Relaxed structures: Si4GeC3

One point defect at a time was put into Si4GeC3: Si-on-C antisite; Si vacancy; Ge interstitial. The perfect cell has 32 atoms. Its lattice was held, and the atoms relaxed.

A neutral Si-on-C antisite in Si4GeC3 (P-43m), 32-atom cell, relaxed in PBEsol (GPAW):
{"group": "I-42m", "cell": {"a": 9.329, "c": 9.329}, "sites": [["C", "2a", 0, 0, 0], ["C", "4c", 0, 0.5, 0], ["C", "16j", 0.0001, 0.2569, 0.2389], ["Ge", "8i", 0.2455, 0.2455, 0.5022], ["Si", "2b", 0, 0, 0.5], ["Si", "8i", 0.1144, 0.1144, 0.8682], ["Si", "8i", 0.1272, 0.1272, 0.3329], ["Si", "16j", 0.1067, 0.3863, 0.6343]]}

A neutral Si vacancy in Si4GeC3 (P-43m), 32-atom cell, relaxed in PBEsol (GPAW):
{"group": "R3m", "cell": {"a": 13.193, "c": 8.079}, "sites": [["C", "9b", 0.081, 0.162, 0.6626], ["C", "9b", 0.1703, 0.0852, 0.3204], ["C", "18c", 0.0886, 0.4196, 0.6606], ["Ge", "3a", 0, 0, 0.2156], ["Ge", "9b", 0.0007, 0.5003, 0.9924], ["Si", "9b", 0.0016, 0.5008, 0.2708], ["Si", "9b", 0.0884, 0.1768, 0.9045], ["Si", "9b", 0.1493, 0.0747, 0.5634], ["Si", "18c", 0.0916, 0.4053, 0.9009]]}

A neutral Ge interstitial in Si4GeC3 (P-43m), 32-atom cell, relaxed in PBEsol (GPAW):
33
Lattice="4.6644 4.6644 -4.6644 -4.6644 -4.6644 -4.6644 -4.6644 4.6644 -4.6644" pbc="T T T"
C -2.309 4.349 -11.539
Si -5.748 3.54 -10.993
Si -3.383 5.93 -10.78
Si -3.453 1.387 -10.602
Ge -6.866 2.126 -9.525
Ge -4.886 0.146 -9.419
Ge -4.664 4.632 -9.395
C -2.354 2.265 -9.339
Si -1.26 5.849 -8.207
Si -1.296 1.278 -8.128
Si -3.408 3.269 -8.139
C -7.006 2.266 -7.57
Si 1.045 3.544 -7.599
Si -5.722 0.982 -7.497
C -2.347 -0.016 -7.172
C -2.367 4.563 -7.189
C 0.026 6.956 -7.189
C -4.424 2.234 -6.875
C -0.262 2.334 -6.892
C 2.255 4.852 -6.892
Si -3.615 5.673 -6.329
Si -6.005 3.307 -6.115
Si -5.916 -1.505 -5.918
Si -3.234 1.177 -5.918
Si -1.462 3.377 -5.938
Ge -4.53 -0.21 -4.753
C -2.34 2.279 -4.674
C 2.292 2.297 -4.739
Ge -4.707 4.589 -4.731
Si -1.353 1.221 -3.464
Si -3.344 3.333 -3.475
Si 1.201 3.388 -3.521
C -0.059 2.272 -2.508
